Relaxed structures: ScTaO4

In strained ScTaO4, one O atom in 16 (next to 1 Sc and 2 Ta) was replaced by N, F or P. All runs used one cell of 24 atoms, in which the atoms and the lattice normal to the strained plane relaxed.

ScTaO4 (Cmmm), under -3% of biaxial strain in the (100) plane ({110} on the underlying tetragonal axes), relaxed in PBEsol (VASP):
{"group": "Cmmm", "cell": {"a": 6.646, "b": 6.734, "c": 3.019}, "sites": [["O", "4g", 0.1917, 0, 0], ["O", "4j", 0, 0.291, 0.5], ["Sc", "2b", 0, 0.5, 0], ["Ta", "2d", 0, 0, 0.5]]}

N substituting for O (next to 1 Sc and 2 Ta) in ScTaO4 (Cmmm), under -3% of biaxial strain in the (100) plane ({110} on the underlying tetragonal axes), 1 in 16, spin-polarized, relaxed in PBEsol (VASP):
{"group": "Imm2", "cell": {"a": 6.752, "b": 12.074, "c": 6.646}, "sites": [["N", "2a", 0, 0, 0.8045], ["O", "2a", 0, 0, 0.1911], ["O", "2b", 0, 0.5, 0.1943], ["O", "2b", 0, 0.5, 0.8094], ["O", "4d", 0, 0.2519, 0.8088], ["O", "4d", 0, 0.2523, 0.1948], ["O", "8e", 0.2091, 0.1251, 0.4987], ["O", "8e", 0.2101, 0.3756, 0.499], ["Sc", "2a", 0, 0, 0.4932], ["Sc", "2b", 0, 0.5, 0.5025], ["Sc", "4d", 0, 0.2489, 0.5014], ["Ta", "4d", 0, 0.1246, 0.9994], ["Ta", "4d", 0, 0.3749, 0.0027]]}

F substituting for O (next to 1 Sc and 2 Ta) in ScTaO4 (Cmmm), under -3% of biaxial strain in the (100) plane ({110} on the underlying tetragonal axes), 1 in 16, spin-polarized, relaxed in PBEsol (VASP):
{"group": "Imm2", "cell": {"a": 6.724, "b": 12.074, "c": 6.646}, "sites": [["F", "2a", 0, 0, 0.8056], ["O", "2a", 0, 0, 0.1868], ["O", "2b", 0, 0.5, 0.1911], ["O", "2b", 0, 0.5, 0.7939], ["O", "4d", 0, 0.2468, 0.8081], ["O", "4d", 0, 0.2555, 0.201], ["O", "8e", 0.2079, 0.1246, 0.4974], ["O", "8e", 0.2121, 0.3759, 0.4987], ["Sc", "2a", 0, 0, 0.4898], ["Sc", "2b", 0, 0.5, 0.491], ["Sc", "4d", 0, 0.2509, 0.5073], ["Ta", "4d", 0, 0.1354, 0.0206], ["Ta", "4d", 0, 0.3793, 0.9917]]}

P substituting for O (next to 1 Sc and 2 Ta) in ScTaO4 (Cmmm), under -3% of biaxial strain in the (100) plane ({110} on the underlying tetragonal axes), 1 in 16, spin-polarized, relaxed in PBEsol (VASP):
24
Lattice="-6.6464 0 0.0703 -0.072 -0.07 6.658 3.3592 6.0721 -3.4261" pbc="T T T"
O 0.486 4.518 -2.074
O -3.5 4.633 -1.32
O -1.144 5.867 -0.167
Ta 0.097 1.429 -0.137
O 1.44 2.922 -0.126
Sc -3.139 3.045 -0.039
Ta 0.323 4.48 0.007
O -1.411 0.229 0.114
O -1.125 3.208 0.131
Sc -3.385 0.096 0.214
O -3.311 1.631 1.456
O -3.361 4.512 1.516
O -0.024 1.519 1.867
O 0.66 4.488 1.96
P -2.206 5.424 2.419
Sc -0.392 3.088 3.13
O -1.976 0.049 3.355
Sc -6.537 0.177 3.438
Ta -3.33 1.459 3.416
O -4.93 2.574 3.477
O -2.431 3.144 3.506
Ta -4.204 4.386 3.548
O -0.419 1.719 4.648
O -3.347 1.391 5.367
